Relaxed structures: Mg3Zn2

In Mg3Zn2, every Zn atom was replaced by Cu or In. Each began in the structure of Mg3Zn2, and the atoms and the lattice relaxed within its symmetry.

Mg3Zn2 (P-3m1), relaxed in PBEsol (our DFT code):
{"group": "P-3m1", "cell": {"a": 4.538, "c": 5.468}, "sites": [["Mg", "1a", 0, 0, 0], ["Mg", "2d", "1/3", "2/3", 0.3544], ["Zn", "2d", "1/3", "2/3", 0.8585]]}

Mg3Zn2 (P-3m1), relaxed in SCAN (VASP):
{"group": "P-3m1", "cell": {"a": 4.537, "c": 5.464}, "sites": [["Mg", "1a", 0, 0, 0], ["Mg", "2d", "1/3", "2/3", 0.3527], ["Zn", "2d", "1/3", "2/3", 0.8572]]}

Mg3Zn2 (P-3m1), relaxed in mBEEF (VASP):
{"group": "P-3m1", "cell": {"a": 4.57, "c": 5.492}, "sites": [["Mg", "1a", 0, 0, 0], ["Mg", "2d", "1/3", "2/3", 0.3547], ["Zn", "2d", "1/3", "2/3", 0.8584]]}

Mg3Cu2 (P-3m1), relaxed in PBEsol (our DFT code):
{"group": "P-3m1", "cell": {"a": 4.393, "c": 5.325}, "sites": [["Cu", "2d", "1/3", "2/3", 0.868], ["Mg", "1a", 0, 0, 0], ["Mg", "2d", "1/3", "2/3", 0.3527]]}

Mg3Cu2 (P-3m1), relaxed in SCAN (VASP):
{"group": "P-3m1", "cell": {"a": 4.384, "c": 5.28}, "sites": [["Cu", "2d", "1/3", "2/3", 0.863], ["Mg", "1a", 0, 0, 0], ["Mg", "2d", "1/3", "2/3", 0.3493]]}

Mg3Cu2 (P-3m1), relaxed in mBEEF (VASP):
{"group": "P-3m1", "cell": {"a": 4.392, "c": 5.338}, "sites": [["Cu", "2d", "1/3", "2/3", 0.8663], ["Mg", "1a", 0, 0, 0], ["Mg", "2d", "1/3", "2/3", 0.3509]]}

Mg3In2 (P-3m1), unstable to distortion according to a learned potential, relaxed in PBEsol (our DFT code):
{"group": "P-3m1", "cell": {"a": 4.826, "c": 6.167}, "sites": [["In", "2d", "1/3", "2/3", 0.8242], ["Mg", "1a", 0, 0, 0], ["Mg", "2d", "1/3", "2/3", 0.3459]]}

Mg3In2 (P-3m1), unstable to distortion according to a learned potential, relaxed in SCAN (VASP):
{"group": "P-3m1", "cell": {"a": 4.827, "c": 6.091}, "sites": [["In", "2d", "1/3", "2/3", 0.82], ["Mg", "1a", 0, 0, 0], ["Mg", "2d", "1/3", "2/3", 0.3389]]}

Mg3Cu2 (P-3m1), held on the lattice of Mg3Zn2, relaxed in r2SCAN (our DFT code):
{"group": "P-3m1", "cell": {"a": 4.553, "c": 5.477}, "sites": [["Cu", "2d", "1/3", "2/3", 0.8674], ["Mg", "1a", 0, 0, 0], ["Mg", "2d", "1/3", "2/3", 0.3478]]}

Mg3Cu2 (P-3m1), held on the lattice of Mg3Zn2, relaxed in PBEsol (our DFT code):
{"group": "P-3m1", "cell": {"a": 4.538, "c": 5.467}, "sites": [["Cu", "2d", "1/3", "2/3", 0.8692], ["Mg", "1a", 0, 0, 0], ["Mg", "2d", "1/3", "2/3", 0.3493]]}

Mg3Cu2 (P-3m1), held on the lattice of Mg3Zn2, relaxed in SCAN (VASP):
{"group": "P-3m1", "cell": {"a": 4.538, "c": 5.459}, "sites": [["Cu", "2d", "1/3", "2/3", 0.8647], ["Mg", "1a", 0, 0, 0], ["Mg", "2d", "1/3", "2/3", 0.3448]]}
